Relaxed structures: ZrTiSi2

Films of ZrTiSi2 with (010) faces were cut to different thicknesses. Each has the bulk's composition, and bare surfaces. Indices refer to the conventional cell of the ordered crystal (Pmc21). The in-plane lattice was held at the bulk's, and all atoms relaxed.

The (010) surface of ZrTiSi2 (Pmc21), 5.1 Å film, relaxed in PBEsol (GPAW):
8
Lattice="6.7373 0 0 0 3.7019 0 0 0 16.9561" pbc="T T F"
Si 0.193 1.851 6.374
Zr 2.251 0 6.671
Si 6.455 0 7.81
Ti 4.575 1.851 7.992
Ti 1.206 1.851 8.964
Si 3.086 0 9.146
Zr 5.62 0 10.285
Si 3.562 1.851 10.582

The (010) surface of ZrTiSi2 (Pmc21), 10.3 Å film, relaxed in PBEsol (GPAW):
16
Lattice="6.7373 0 0 0 3.7019 0 0 0 22.0949" pbc="T T F"
Si 0.171 1.851 6.418
Zr 2.242 0 6.595
Si 6.482 0 7.844
Ti 4.527 1.851 7.915
Si 3.062 0 9.036
Ti 1.217 1.851 9.106
Zr 5.586 0 10.365
Si 3.662 1.851 10.481
Si 0.294 1.851 11.614
Zr 2.217 0 11.73
Ti 4.585 1.851 12.989
Si 6.431 0 13.059
Ti 1.158 1.851 14.18
Si 3.114 0 14.251
Zr 5.61 0 15.5
Si 3.54 1.851 15.677

The (010) surface of ZrTiSi2 (Pmc21), 15.4 Å film, relaxed in PBEsol (GPAW):
24
Lattice="6.7373 0 0 0 3.7019 0 0 0 27.2337" pbc="T T F"
Si 0.168 1.851 6.421
Zr 2.233 0 6.584
Si 6.477 0 7.848
Ti 4.535 1.851 7.911
Si 3.064 0 9.018
Ti 1.217 1.851 9.099
Zr 5.579 0 10.379
Si 3.658 1.851 10.463
Si 0.294 1.851 11.618
Zr 2.196 0 11.688
Ti 4.557 1.851 12.973
Si 6.447 0 13.068
Si 3.078 0 14.166
Ti 1.188 1.851 14.261
Zr 5.565 0 15.545
Si 3.662 1.851 15.616
Si 0.29 1.851 16.771
Zr 2.21 0 16.855
Ti 4.586 1.851 18.135
Si 6.432 0 18.216
Ti 1.166 1.851 19.323
Si 3.108 0 19.386
Zr 5.602 0 20.649
Si 3.537 1.851 20.812
